Computed properties of LiTiCu4 (F-43m)

This crystal was built from MgZrCu4 (F-43m) by replacing Mg by Li, then replacing Zr by Ti.

We optimised the atoms and lattice with plane-wave r2SCAN in our DFT code, keeping the symmetry. We then ran RPA@r2SCAN (VASP) on the result. For comparison we relaxed it with the hybrid HSE06 (our DFT code) and PBEsol (our DFT code).

Computing times, on virtual CPUs of a shared AMD EPYC server
Method | k-points | One run
r2SCAN (our DFT code) | 10×10×10 | 47 s on 1 CPU
PBEsol (our DFT code) | 10×10×10 | 31 s on 1 CPU
LAK (VASP) | 10×10×10 | not given
HSE06 (our DFT code) | 8×8×8 | 54 s on 6 CPUs
RPA@r2SCAN (VASP) | n/a | not given
One run is the wall time to compute the 6-atom cell from scratch, at fixed geometry with those k-points, plus any analysis of its bands, orbitals and charges, which differs between methods. The RPA's time for a cell covers about twenty starts of its program, on the primitive cell and several k-meshes, which count as one run.

The RPA's numerical error is about 5 meV per atom in a crystal with a clear gap and 15 in one without, or at times three times that, so it doesn't resolve smaller differences. HSE06 tends to make a metal's bands too wide and its moments too large, so a GGA is often nearer to measurement. The density of states is a broadened average over interpolated bands, and can be 20% or more from the value at the Fermi level itself.

data_LiTiCu4
_symmetry_space_group_name_H-M 'F-43m'
_symmetry_Int_Tables_number 216
_cell_length_a 6.789
_cell_length_b 6.789
_cell_length_c 6.789
_cell_angle_alpha 90
_cell_angle_beta 90
_cell_angle_gamma 90
loop_
_atom_site_label
_atom_site_fract_x
_atom_site_fract_y
_atom_site_fract_z
Li1 0 0 0
Cu1 0.1254 0.1254 0.6254
Ti1 0.25 0.25 0.25

At 0 K, r2SCAN finds no imaginary vibration at the zone centre.

Property | r2SCAN | HSE06 | PBEsol | RPA@r2SCAN
Formation energy (eV/atom) | 0.002 | 0.078 | −0.001 | 0.029
Volume per atom (Å³) | 13.04 | 13.43 | 12.86 | n/a
Bulk modulus (GPa) | n/a | 105 | 124 | n/a
Density of states at E_F (states/eV per atom) | 0.72 | 0.54 | 0.76 | n/a
Shear modulus (GPa) | n/a | 51 | 56 | n/a
Debye temperature from elasticity (K) | n/a | 396 | 411 | n/a
Highest phonon at Γ (cm⁻¹) | 359 | 350 | 368 | n/a

It has no band gap in r2SCAN. It has none in HSE06 either.